Crystal record: ScInAl2Se6 (R3)

This crystal was built from ScInAl2O6 (R3; itself made from In2O3 by substitution) by replacing O by Se.

Structure relaxed by PBEsol in the program VASP. Also run on that structure: G0W0@PBE (VASP). Relaxed separately: the machine-learned potential MACE-MPA-0.

Computing times, on virtual CPUs of a shared Intel Xeon server
Method | k-points | One run
PBEsol (VASP) | 5×5×5 | not given
rSCAN (GPAW) | 5×5×5 | 12 min on 8 CPUs
PBE0 (VASP) | 3×3×3 | not given
G0W0@PBE (VASP) | 2×2×2 | not given
MACE-MPA-0 | n/a | under 1 s on 1 CPU
One run is the wall time to compute the 10-atom cell from scratch, at fixed geometry with those k-points, plus any analysis of its bands, orbitals and charges, which differs between methods.

The G0W0@PBE gap is rough, as its k-mesh is coarse.

data_ScInAl2Se6
_symmetry_space_group_name_H-M 'R3'
_symmetry_Int_Tables_number 146
_cell_length_a 6.612
_cell_length_b 6.612
_cell_length_c 17.749
_cell_angle_alpha 90
_cell_angle_beta 90
_cell_angle_gamma 120
loop_
_atom_site_label
_atom_site_fract_x
_atom_site_fract_y
_atom_site_fract_z
Se1 0.2829 0.2985 0.2484
Se2 0.3391 0.0097 0.0808
Al1 0 0 0.3478
Al2 0 0 0.1519
Sc1 0 0 0.6584
In1 0 0 0.8543

Property | Method and value
Band gap (eV) | PBEsol gives 1.29, G0W0@PBE gives 2.08
Formation energy (eV/atom) | PBEsol gives −0.914, MACE-MPA-0 gives −0.886
Volume per atom (Å³) | PBEsol gives 22.40, MACE-MPA-0 gives 23.09
Mean static permittivity | PBEsol gives 22.6
Bulk modulus (GPa) | PBEsol gives 73, MACE-MPA-0 gives 61
Harmonic-mean hole mass (m_e) | PBEsol gives 0.78

In PBEsol the gap is nearly direct; the valence edge is mainly Se p. The hybrid PBE0 in the program VASP disagrees on the band gap, giving 2.81 eV.

At 0 K, PBEsol finds no imaginary vibration at the zone centre.